Relaxed structures: Ga2AsBi

Films of Ga2AsBi with (110) faces were cut to different thicknesses. Each has the bulk's composition, and bare surfaces. Indices refer to the conventional cell of the ordered crystal (I-42d). The in-plane lattice was held at the bulk's, and all atoms relaxed.

The (110) surface of Ga2AsBi (I-42d), 6.4 Å film, relaxed in r2SCAN:
12
Lattice="7.3237 -0.0026 0 -2.3751 6.9279 0 0 0 17.5453" pbc="T T F"
Bi 6.045 3.486 6.257
As 3.69 0.019 6.545
Ga 1.094 4.575 6.979
Ga 5.914 0.884 7.135
Ga 2.614 0.583 8.725
Bi 2.668 3.324 8.773
Ga 5.244 4.264 8.821
As -2.191 6.796 8.773
Ga 6.028 1.044 10.411
Ga 0.975 4.408 10.566
As 6.126 3.428 11
Bi 3.609 0.077 11.288

The (110) surface of Ga2AsBi (I-42d), 6.4 Å film, relaxed in PBEsol:
12
Lattice="7.3027 0 0 -2.3659 6.9089 0 0 0 17.5453" pbc="T T F"
Bi 5.996 3.477 6.32
As 3.66 0.007 6.483
Ga 1.079 4.556 7.041
Ga 5.844 0.881 7.192
Ga 2.633 0.509 8.671
Bi 2.699 3.29 8.773
As -2.191 6.784 8.773
Ga 5.308 4.253 8.874
Ga 5.997 1.095 10.354
Ga 0.977 4.412 10.504
As 6.116 3.444 11.063
Bi 3.59 0.11 11.225

The (110) surface of Ga2AsBi (I-42d), 10.6 Å film, relaxed in r2SCAN:
20
Lattice="7.3237 -0.0026 0 -2.3751 6.9279 0 0 0 21.791" pbc="T T F"
Bi 5.997 3.522 6.324
As 3.663 0.031 6.465
Ga 1.025 4.635 7.076
Ga 5.821 0.928 7.191
Ga 2.479 0.686 8.539
As -2.255 6.846 8.712
Ga 5.168 4.344 8.836
Bi 2.603 3.388 8.852
Ga 6.278 0.909 10.69
As -1.09 3.394 10.895
Bi 1.337 6.891 10.895
Ga 1.273 4.156 11.101
Bi -2.263 6.831 12.939
Ga 4.987 4.092 12.955
As 2.591 3.376 13.079
Ga 2.629 0.896 13.252
Ga 1.107 4.583 14.6
Ga 5.745 0.989 14.715
As 1.257 6.915 15.326
Bi 6.034 3.573 15.467

The (110) surface of Ga2AsBi (I-42d), 10.6 Å film, relaxed in PBEsol:
20
Lattice="7.3027 0 0 -2.3659 6.9089 0 0 0 21.791" pbc="T T F"
Bi 5.974 3.516 6.348
As 3.649 0.034 6.457
Ga 1.014 4.627 7.112
Ga 5.792 0.933 7.217
Ga 2.481 0.685 8.535
As -2.237 6.825 8.708
Ga 5.166 4.337 8.848
Bi 2.606 3.383 8.875
Ga 6.261 0.909 10.672
As -1.081 3.381 10.895
Bi 1.333 6.875 10.895
Ga 1.271 4.145 11.119
Ga 4.976 4.07 12.943
Bi -2.253 6.802 12.916
As 2.59 3.36 13.083
Ga 2.624 0.885 13.256
Ga 1.097 4.582 14.574
Ga 5.722 0.996 14.679
As 1.253 6.9 15.334
Bi 6.015 3.572 15.443

The (110) surface of Ga2AsBi (I-42d), 14.9 Å film, relaxed in r2SCAN:
28
Lattice="7.3237 -0.0026 0 -2.3751 6.9279 0 0 0 26.0367" pbc="T T F"
Bi 5.978 3.527 6.292
As 3.638 0.047 6.478
Ga 1 4.642 7.051
Ga 5.796 0.948 7.212
Ga 2.442 0.707 8.543
Bi 2.575 3.404 8.826
Ga 5.136 4.361 8.794
As -2.288 6.865 8.757
Ga 6.246 0.931 10.748
As -1.117 3.417 10.846
Bi 1.318 6.89 10.886
Ga 1.239 4.168 11.069
Ga 4.907 4.155 12.838
As 2.549 3.409 13.018
Bi -2.306 6.878 13.018
Ga 2.608 0.937 13.199
Ga 1.407 4.403 14.968
Bi -1.143 3.446 15.151
As 1.354 6.875 15.191
Ga 6.091 0.714 15.289
Ga 2.487 0.653 17.243
Bi 2.563 3.387 17.211
As -2.288 6.866 17.279
Ga 5.07 4.386 17.494
Ga 5.929 1.135 18.825
Ga 0.881 4.475 18.986
As 6.083 3.468 19.559
Bi 3.548 0.127 19.745

The (110) surface of Ga2AsBi (I-42d), 14.9 Å film, relaxed in PBEsol:
28
Lattice="7.3027 0 0 -2.3659 6.9089 0 0 0 26.0367" pbc="T T F"
Bi 5.955 3.518 6.323
As 3.626 0.046 6.469
Ga 0.993 4.629 7.086
Ga 5.766 0.949 7.248
Ga 2.441 0.703 8.533
Bi 2.581 3.393 8.847
Ga 5.136 4.353 8.815
As -2.272 6.845 8.771
Ga 6.224 0.934 10.745
As -1.111 3.407 10.86
Bi 1.311 6.873 10.879
Ga 1.237 4.157 11.077
Ga 4.894 4.149 12.844
As 2.546 3.399 13.018
Bi -2.304 6.864 13.018
Ga 2.598 0.935 13.193
Ga 1.405 4.392 14.96
Bi -1.14 3.442 15.158
As 1.353 6.856 15.177
Ga 6.07 0.718 15.292
Ga 2.483 0.64 17.222
Bi 2.563 3.368 17.19
As -2.275 6.841 17.266
Ga 5.062 4.372 17.503
Ga 5.907 1.147 18.789
Ga 0.879 4.47 18.951
As 6.068 3.463 19.568
Bi 3.538 0.136 19.714

The (110) surface of Ga2AsBi (I-42d), 19.1 Å film, relaxed in r2SCAN:
36
Lattice="7.3237 -0.0026 0 -2.3751 6.9279 0 0 0 30.2824" pbc="T T F"
Bi 5.965 3.54 6.298
As 3.627 0.052 6.462
Ga 0.99 4.652 7.062
Ga 5.781 0.957 7.2
Ga 2.427 0.72 8.521
As -2.3 6.876 8.74
Bi 2.56 3.414 8.847
Ga 5.122 4.372 8.799
Ga 6.238 0.94 10.731
As -1.131 3.425 10.854
Bi 1.309 6.901 10.859
Ga 1.224 4.182 11.096
Ga 4.888 4.171 12.841
Bi -2.323 6.889 12.999
As 2.531 3.423 13.054
Ga 2.589 0.947 13.158
Ga 1.39 4.418 15.016
Bi -1.146 3.434 15.141
As 1.338 6.89 15.141
Ga 6.069 0.714 15.266
Ga 2.417 0.707 17.125
As -2.319 6.887 17.228
Bi 2.528 3.426 17.283
Ga 5.06 4.412 17.441
Ga 6.238 0.947 19.187
As -1.133 3.423 19.429
Bi 1.318 6.914 19.424
Ga 1.23 4.184 19.552
Bi -2.301 6.863 21.436
As 2.548 3.409 21.543
Ga 4.946 4.126 21.483
Ga 2.58 0.933 21.761
Ga 1.067 4.611 23.083
Ga 5.718 1.017 23.221
As 3.601 0.014 23.82
Bi 6.006 3.597 23.985

The (110) surface of Ga2AsBi (I-42d), 19.1 Å film, relaxed in PBEsol:
36
Lattice="7.3027 0 0 -2.3659 6.9089 0 0 0 30.2824" pbc="T T F"
Bi 5.945 3.531 6.332
As 3.618 0.048 6.458
Ga 0.984 4.638 7.105
Ga 5.753 0.957 7.236
Ga 2.428 0.716 8.516
Ga 5.122 4.363 8.822
As -2.283 6.855 8.753
Bi 2.566 3.403 8.88
Ga 6.219 0.942 10.728
As -1.124 3.415 10.869
Bi 1.304 6.885 10.858
Ga 1.221 4.173 11.117
Ga 4.871 4.165 12.843
Bi -2.319 6.874 12.998
As 2.526 3.414 13.068
Ga 2.58 0.944 13.159
Ga 1.382 4.409 15.02
Bi -1.147 3.429 15.141
As 1.335 6.874 15.141
Ga 6.047 0.718 15.262
Ga 2.411 0.708 17.123
As -2.309 6.868 17.214
Bi 2.517 3.422 17.284
Ga 5.044 4.405 17.439
Ga 6.219 0.948 19.166
As -1.127 3.412 19.414
Bi 1.314 6.899 19.425
Ga 1.226 4.175 19.554
Bi -2.285 6.833 21.403
As 2.546 3.394 21.529
Ga 4.937 4.104 21.461
Ga 2.578 0.925 21.766
Ga 1.061 4.611 23.046
Ga 5.702 1.021 23.178
As 3.595 0.016 23.824
Bi 5.991 3.595 23.951
